Computed properties of SrCu2SiAs (I4mm)

This crystal was modelled from SrPd2SiAs (I4mm) by replacing Pd by Cu.

How was it computed?
The geometry is from r2SCAN (500 eV cutoff) under symmetry constraints. Values from the hybrid HSE06 follow a separate relaxation.

Computing times, on virtual CPUs of a shared AMD EPYC server
Method | k-points | One run
r2SCAN | 8×8×8 | 43 s on 1 CPU
r2SCAN+rVV10 | 8×8×8 | 30 s on 1 CPU
HSE06 | 7×7×7 | 48 s on 4 CPUs
HSE12s | 7×7×7 | 54 s on 4 CPUs
One run is the wall time to compute the 5-atom cell from scratch, at fixed geometry with those k-points, plus any analysis of its bands, orbitals and charges, which differs between methods.

The plasma energy is the unscreened one, from the bands' slopes on the Fermi surface, which was sampled on a fine grid of its own, and not on the k-mesh. It is not the plasmon's energy, which is shifted by transitions between bands. Among metals that have been measured, Drude fits to optical data mostly come within 10% of such values for simple and noble metals. They are up to about 40% lower for transition metals and their compounds, and lower still for strongly correlated ones. The mean over directions is a root mean square. The resistivity is only the part that phonons cause in a perfect, ordered crystal, by the Boltzmann equation with harmonic phonons and no thermal expansion. In tests, half of 74 compounds measured 1.1 to 2 times r2SCAN's value, or 1.2 to 2.1 times PBEsol's, in part from their defects. A quarter measured more, carbides often several times as much, and a few about a third less than was computed. The mean over directions is the inverse of the mean conductivity, and is near a polycrystal's value. HSE06 tends to make a metal's bands too wide and its moments too large, so a GGA is often nearer to measurement.

What does the calculation predict?
Property | Method and value
Formation energy (eV/atom) | r2SCAN gives −0.528, HSE06 gives −0.512
Volume per atom (Å³) | r2SCAN gives 17.87, HSE06 gives 18.09
Resistivity from phonons at 300 K (mean over directions), in μΩ cm | r2SCAN gives 17.5
Drude plasma energy (mean over directions), in eV | r2SCAN gives 4.51

It has no band gap in r2SCAN. It has none in HSE06 or HSE12s either.

What is known of its stability?
At 0 K, r2SCAN finds no imaginary vibration in a supercell of 135 atoms.

Where are the atoms?
The crystal is tetragonal (I4mm). Its primitive cell in JSON:
{"lattice_angstrom": [[-4.1874, 0.0, 0.0], [0.0, 4.1874, 0.0], [2.0937, -2.0937, -5.0957]], "species": ["Si", "As", "Sr", "Cu", "Cu"], "fractional": [[0.3675, 0.3675, 0.7351], [0.6121, 0.6121, 0.2242], [0.999, 0.999, 0.9981], [0.7542, 0.2542, 0.5083], [0.2542, 0.7542, 0.5083]]}